Sr2Hf2O5Te (I422)

Sr2Hf2O5Te was derived from Sr2Hf2O5S (I422; itself made from SrHfO3 by substitution) by replacing S by Te.

Method
The geometry is from r2SCAN (VASP, 520 eV cutoff) under symmetry constraints. Single-point runs followed with the hybrid HSE06@PBE (GPAW). Values from PBEsol (VASP) follow a separate relaxation.

Computing times, on virtual CPUs of a shared Intel Xeon server
Method | k-points | One run
r2SCAN (VASP) | 6×6×6 | not given
r2SCAN (GPAW) | 6×6×6 | 4.9 min on 8 CPUs
PBEsol (VASP) | 6×6×6 | not given
SCAN (VASP) | 6×6×6 | not given
HSE06@PBE (GPAW) | 3×3×3 | 2.8 min on 4 CPUs
One run is the wall time to compute the 10-atom cell from scratch, at fixed geometry with those k-points, plus any analysis of its bands, orbitals and charges, which differs between methods.

A machine-learned potential finds that this structure, once disturbed, distorts and gains at least 142 meV per atom. Spin-orbit coupling is left out of the properties listed below, though the crystal holds Te.

Structure
The crystal is tetragonal (I422). Its primitive cell in extended XYZ format, in Å:
10
Lattice="-2.923 2.923 4.8803 2.923 -2.923 4.8803 2.923 2.923 -4.8803" pbc="T T T"
O 4.183 1.26 2.44
O -1.26 4.183 2.44
O 1.26 1.663 2.44
O 1.663 -1.26 2.44
O 0 0 4.88
Te 0 0 0
Sr 2.923 0 0
Sr 0 2.923 0
Hf 0 0 2.736
Hf 0 0 7.025

Sr has 6 O at 2.92 to 3.02 and 2 Te at 2.92 Å; Hf has 5 O at 2.11 to 2.14 and 1 Te at 2.74 Å.

Stability
At 0 K, the machine-learned potential SevenNet-l3i5 finds it unstable, with imaginary vibration at the zone centre (down to 120i cm⁻¹).

Properties
Property | Method and value
Band gap (eV) | r2SCAN gives 2.17, HSE06@PBE gives 2.92, PBEsol gives 1.67
Formation energy (eV/atom) | r2SCAN gives −2.938, PBEsol gives −2.738
Volume per atom (Å³) | r2SCAN gives 16.68, PBEsol gives 16.42
Harmonic-mean electron mass (m_e) | r2SCAN gives 0.640, PBEsol gives 0.728
Harmonic-mean hole mass (m_e) | r2SCAN gives 0.38, PBEsol gives 0.35

In r2SCAN the gap is nearly direct; the valence edge is mainly Te p and O p; the conduction edge is mainly Hf d.